Relaxed structures: BAlSb2

One point defect at a time was put into BAlSb2: Al vacancy; Sb vacancy (next to 1 Al and 3 B); Cu interstitial. The perfect cell has 28 atoms. Its lattice was held, and the atoms relaxed.

A neutral Al vacancy in BAlSb2 (R3m), 28-atom cell, relaxed in PBE:
{"group": "R3", "cell": {"a": 10.709, "c": 20.415}, "sites": [["Al", "9b", 0.063, 0.2523, 0.3096], ["Al", "9b", 0.1414, 0.7248, 0.6455], ["B", "3a", 0, 0, 0.145], ["B", "9b", 0.0478, 0.2325, 0.8116], ["B", "9b", 0.1458, 0.7124, 0.1446], ["Sb", "3a", 0, 0, 0.2577], ["Sb", "3a", 0, 0, 0.7673], ["Sb", "9b", 0.0487, 0.2411, 0.4417], ["Sb", "9b", 0.0563, 0.2423, 0.924], ["Sb", "9b", 0.1404, 0.7142, 0.7784], ["Sb", "9b", 0.1743, 0.7019, 0.2564]]}

A neutral Sb vacancy (next to 1 Al and 3 B) in BAlSb2 (R3m), 28-atom cell, relaxed in PBE:
{"group": "R3", "cell": {"a": 10.709, "c": 20.415}, "sites": [["Al", "3a", 0, 0, 0.676], ["Al", "9b", 0.048, 0.2401, 0.3083], ["Al", "9b", 0.1365, 0.7159, 0.6407], ["B", "3a", 0, 0, 0.1421], ["B", "9b", 0.039, 0.4325, 0.4797], ["B", "9b", 0.1403, 0.7058, 0.1461], ["Sb", "3a", 0, 0, 0.2539], ["Sb", "9b", 0.0366, 0.23, 0.4416], ["Sb", "9b", 0.0478, 0.2334, 0.9171], ["Sb", "9b", 0.1431, 0.7093, 0.7744], ["Sb", "9b", 0.161, 0.7139, 0.2593]]}

A neutral Cu interstitial in BAlSb2 (R3m), 28-atom cell, relaxed in PBE:
{"group": "R3", "cell": {"a": 10.709, "c": 20.415}, "sites": [["Al", "3a", 0, 0, 0.505], ["Al", "9b", 0.049, 0.2388, 0.1705], ["Al", "9b", 0.145, 0.7121, 0.5043], ["B", "3a", 0, 0, 0.005], ["B", "9b", 0.0424, 0.2355, 0.6701], ["B", "9b", 0.1457, 0.7122, 0.0048], ["Cu", "3a", 0, 0, 0.9044], ["Sb", "3a", 0, 0, 0.1163], ["Sb", "3a", 0, 0, 0.6363], ["Sb", "9b", 0.0461, 0.2358, 0.3024], ["Sb", "9b", 0.0465, 0.2393, 0.7819], ["Sb", "9b", 0.1344, 0.7163, 0.6372], ["Sb", "9b", 0.1417, 0.7119, 0.1172]]}
